Computed properties of Cs2NaSbClF5 (I4mm)

This crystal was built from Cs2NaFeCl6 (Fm-3m) by replacing 83.3% of the Cl by F in an ordered pattern, then replacing Fe by Sb.

VASP relaxed the cell in HSE06, with PBE PAW potentials (F, Na_pv, Cl, Sb_GW, Cs_sv), a 520 eV cutoff, Gaussian smearing of 0.02 eV, 25% exact exchange screened at 0.2 1/Å, and energies, forces and stresses corrected to twice the k-points along each axis by r2SCAN's change. A copy was also relaxed with r2SCAN (VASP).

Computing times, on virtual CPUs of a shared Intel Xeon server
Method | k-points | One run
HSE06 (VASP) | 3×3×3 | 4 min on 12 CPUs
r2SCAN (VASP) | 5×5×5 | 4.6 min on 2 CPUs
mBJ (VASP) | 5×5×5 | 4.2 min on 1 CPU
DD-r2SCANH (VASP) | 3×3×3 | 2.5 min on 8 CPUs
One run is the wall time to compute the 10-atom cell from scratch, at fixed geometry with those k-points, plus any analysis of its bands, orbitals and charges, which differs between methods. One run of DD-r2SCANH (VASP) leaves out the run for its permittivity. Semilocal runs correct the energies, forces and stresses of HSE06 (VASP) for a coarse k-mesh, and a single run's time leaves them out.

Spin-orbit coupling is left out of the properties listed below, though the crystal holds Sb. The HSE06 k-mesh is coarse, which can put its gap about 0.05 eV off.

The crystal is tetragonal (I4mm). Its primitive cell in JSON:
{"lattice_angstrom": [[0.0, 4.6634, 4.9549], [4.6634, 0.0, 4.9549], [4.6634, 4.6634, 0.0]], "species": ["Na", "F", "F", "F", "F", "F", "Cl", "Sb", "Cs", "Cs"], "fractional": [[0.0246, 0.0246, 0.9754], [0.7352, 0.2667, 0.2648], [0.2667, 0.7352, 0.7333], [0.2667, 0.7352, 0.2648], [0.7352, 0.2667, 0.7333], [0.257, 0.257, 0.743], [0.7533, 0.7533, 0.2467], [0.4831, 0.4831, 0.5169], [0.2391, 0.2391, 0.2609], [0.7391, 0.7391, 0.7609]]}

At 0 K, the machine-learned potential PET-OMat-S+D3(BJ) finds no imaginary vibration in a supercell of 80 atoms.

Property | Method and value
Band gap (eV) | HSE06 gives 5.00, r2SCAN gives 4.24
Formation energy (eV/atom) | HSE06 gives −2.468, r2SCAN gives −2.617
Volume per atom (Å³) | HSE06 gives 21.55, r2SCAN gives 20.86

In HSE06 the gap is indirect. The hybrid DD-r2SCANH in the program VASP disagrees on the band gap, giving 6.88 eV. TASK in the program GPAW has no result, as it didn't converge within the allowed steps.